Relaxed structures: Ta2MoC3

A uniaxial stress strained Ta2MoC3 along [001]. Positive strain is tensile. Indices refer to the conventional cell of the ordered crystal (C2/m). On the cubic axes of the simpler crystal in which Mo and Ta aren't told apart, [001] is of the type <110>. The atoms and the rest of the lattice relaxed, so that the only stress is the imposed one.

Ta2MoC3 (C2/m), unstable to distortion according to a learned potential, relaxed in PBEsol (VASP):
{"group": "C2/m", "cell": {"a": 13.586, "b": 3.122, "c": 6.222, "beta": 103.06}, "sites": [["C", "4i", 0.0001, 0.5, 0.2498], ["C", "4i", 0.1665, 0, 0.5822], ["C", "4i", 0.1666, 0, 0.0813], ["Mo", "4i", 0.1677, 0.5, 0.834], ["Ta", "2a", 0, 0, 0], ["Ta", "2c", 0, 0, 0.5], ["Ta", "4i", 0.1687, 0.5, 0.3316]]}

Ta2MoC3 (C2/m), -1.5% uniaxial strain along [001], relaxed in r2SCAN (VASP):
{"group": "C2/m", "cell": {"a": 13.685, "b": 3.16, "c": 6.169, "beta": 102.8}, "sites": [["C", "4i", 0.0005, 0.5, 0.2501], ["C", "4i", 0.1656, 0, 0.0819], ["C", "4i", 0.1662, 0, 0.5805], ["Mo", "4i", 0.1687, 0.5, 0.834], ["Ta", "2a", 0, 0, 0], ["Ta", "2c", 0, 0, 0.5], ["Ta", "4i", 0.1698, 0.5, 0.3315]]}

Ta2MoC3 (C2/m), -1.5% uniaxial strain along [001], relaxed in PBEsol (VASP):
{"group": "C2/m", "cell": {"a": 13.593, "b": 3.144, "c": 6.129, "beta": 102.82}, "sites": [["C", "4i", 0.0002, 0.5, 0.2499], ["C", "4i", 0.1665, 0, 0.5823], ["C", "4i", 0.1666, 0, 0.0811], ["Mo", "4i", 0.1674, 0.5, 0.8333], ["Ta", "2a", 0, 0, 0], ["Ta", "2c", 0, 0, 0.5], ["Ta", "4i", 0.1686, 0.5, 0.3316]]}

Ta2MoC3 (C2/m), -0.75% uniaxial strain along [001], relaxed in r2SCAN (VASP):
{"group": "C2/m", "cell": {"a": 13.681, "b": 3.151, "c": 6.216, "beta": 102.92}, "sites": [["C", "4i", 0.0004, 0.5, 0.25], ["C", "4i", 0.1655, 0, 0.0822], ["C", "4i", 0.1661, 0, 0.5803], ["Mo", "4i", 0.1691, 0.5, 0.8343], ["Ta", "2a", 0, 0, 0], ["Ta", "2c", 0, 0, 0.5], ["Ta", "4i", 0.1699, 0.5, 0.3316]]}

Ta2MoC3 (C2/m), -0.75% uniaxial strain along [001], relaxed in PBEsol (VASP):
{"group": "C2/m", "cell": {"a": 13.588, "b": 3.132, "c": 6.176, "beta": 102.95}, "sites": [["C", "4i", 0.0001, 0.5, 0.2499], ["C", "4i", 0.1665, 0, 0.5824], ["C", "4i", 0.1666, 0, 0.0813], ["Mo", "4i", 0.1675, 0.5, 0.8343], ["Ta", "2a", 0, 0, 0], ["Ta", "2c", 0, 0, 0.5], ["Ta", "4i", 0.1686, 0.5, 0.3315]]}

Ta2MoC3 (C2/m), +0.75% uniaxial strain along [001], relaxed in r2SCAN (VASP):
{"group": "C2/m", "cell": {"a": 13.668, "b": 3.132, "c": 6.31, "beta": 103.16}, "sites": [["C", "4i", 0.0001, 0.5, 0.2498], ["C", "4i", 0.1653, 0, 0.0824], ["C", "4i", 0.166, 0, 0.5802], ["Mo", "4i", 0.1699, 0.5, 0.8358], ["Ta", "2a", 0, 0, 0], ["Ta", "2c", 0, 0, 0.5], ["Ta", "4i", 0.1701, 0.5, 0.3317]]}

Ta2MoC3 (C2/m), +0.75% uniaxial strain along [001], relaxed in PBEsol (VASP):
{"group": "C2/m", "cell": {"a": 13.583, "b": 3.112, "c": 6.269, "beta": 103.17}, "sites": [["C", "4i", 0, 0.5, 0.2498], ["C", "4i", 0.1664, 0, 0.5822], ["C", "4i", 0.1666, 0, 0.0815], ["Mo", "4i", 0.1679, 0.5, 0.8344], ["Ta", "2a", 0, 0, 0], ["Ta", "2c", 0, 0, 0.5], ["Ta", "4i", 0.1687, 0.5, 0.3316]]}

Ta2MoC3 (C2/m), +1.5% uniaxial strain along [001], relaxed in r2SCAN (VASP):
{"group": "C2/m", "cell": {"a": 13.66, "b": 3.124, "c": 6.357, "beta": 103.27}, "sites": [["C", "4i", 0.0001, 0.5, 0.2498], ["C", "4i", 0.1653, 0, 0.0826], ["C", "4i", 0.1659, 0, 0.58], ["Mo", "4i", 0.1701, 0.5, 0.8362], ["Ta", "2a", 0, 0, 0], ["Ta", "2c", 0, 0, 0.5], ["Ta", "4i", 0.1702, 0.5, 0.3316]]}

Ta2MoC3 (C2/m), +1.5% uniaxial strain along [001], relaxed in PBEsol (VASP):
{"group": "C2/m", "cell": {"a": 13.578, "b": 3.102, "c": 6.316, "beta": 103.27}, "sites": [["C", "4i", 0.0001, 0.5, 0.7503], ["C", "4i", 0.1664, 0, 0.582], ["C", "4i", 0.1666, 0, 0.0816], ["Mo", "4i", 0.168, 0.5, 0.8346], ["Ta", "2a", 0, 0, 0], ["Ta", "2c", 0, 0, 0.5], ["Ta", "4i", 0.1688, 0.5, 0.3314]]}

Ta2MoC3 (C2/m), +1.5% uniaxial strain along [001], other dimensions held, relaxed in r2SCAN (VASP):
{"group": "C2/m", "cell": {"a": 13.685, "b": 3.141, "c": 6.357, "beta": 103.23}, "sites": [["C", "4i", 0, 0.5, 0.2498], ["C", "4i", 0.1652, 0, 0.0828], ["C", "4i", 0.1659, 0, 0.58], ["Mo", "4i", 0.1702, 0.5, 0.837], ["Ta", "2a", 0, 0, 0], ["Ta", "2c", 0, 0, 0.5], ["Ta", "4i", 0.1703, 0.5, 0.3313]]}

Ta2MoC3 (C2/m), +1.5% uniaxial strain along [001], other dimensions held, relaxed in PBEsol (VASP):
{"group": "C2/m", "cell": {"a": 13.597, "b": 3.122, "c": 6.316, "beta": 103.25}, "sites": [["C", "4i", 0.0001, 0.5, 0.7503], ["C", "4i", 0.1664, 0, 0.5819], ["C", "4i", 0.1665, 0, 0.0817], ["Mo", "4i", 0.168, 0.5, 0.8348], ["Ta", "2a", 0, 0, 0], ["Ta", "2c", 0, 0, 0.5], ["Ta", "4i", 0.1688, 0.5, 0.3314]]}
